Relaxed structures: CdSO4

Biaxial strain was applied to CdSO4 in the (001) plane. Positive strain is tensile. The atoms and the rest of the lattice relaxed, so that the only stress is the imposed one.

CdSO4 (Pmn21), -1.5% biaxial strain in the (001) plane, relaxed in PBE:
{"group": "Pmn2_1", "cell": {"a": 6.471, "b": 4.798, "c": 4.974}, "sites": [["Cd", "2a", 0, 0.1204, 0.2736], ["O", "2a", 0, 0.3658, 0.6655], ["O", "2a", 0, 0.7024, 0.0257], ["O", "4b", 0.1837, 0.8095, 0.6009], ["S", "2a", 0, 0.6671, 0.729]]}

CdSO4 (Pmn21), +1.5% biaxial strain in the (001) plane, relaxed in PBE:
{"group": "Pmn2_1", "cell": {"a": 6.669, "b": 4.944, "c": 4.831}, "sites": [["Cd", "2a", 0, 0.1292, 0.2673], ["O", "2a", 0, 0.3852, 0.6619], ["O", "2a", 0, 0.7097, 0.035], ["O", "4b", 0.1793, 0.8186, 0.6013], ["S", "2a", 0, 0.6785, 0.7287]]}

CdSO4 (Pmn21), +3% biaxial strain in the (001) plane, relaxed in PBE:
{"group": "Pmn2_1", "cell": {"a": 6.767, "b": 5.017, "c": 4.775}, "sites": [["Cd", "2a", 0, 0.1305, 0.2668], ["O", "2a", 0, 0.394, 0.6604], ["O", "2a", 0, 0.714, 0.0383], ["O", "4b", 0.1773, 0.822, 0.601], ["S", "2a", 0, 0.6835, 0.7281]]}

CdSO4 (Pmn21), +3% biaxial strain in the (001) plane, other dimensions held, relaxed in PBE:
{"group": "Pmn2_1", "cell": {"a": 6.767, "b": 5.017, "c": 4.898}, "sites": [["Cd", "2a", 0, 0.1234, 0.2742], ["O", "2a", 0, 0.3979, 0.6559], ["O", "2a", 0, 0.7141, 0.03], ["O", "4b", 0.1776, 0.8261, 0.604], ["S", "2a", 0, 0.6857, 0.7273]]}
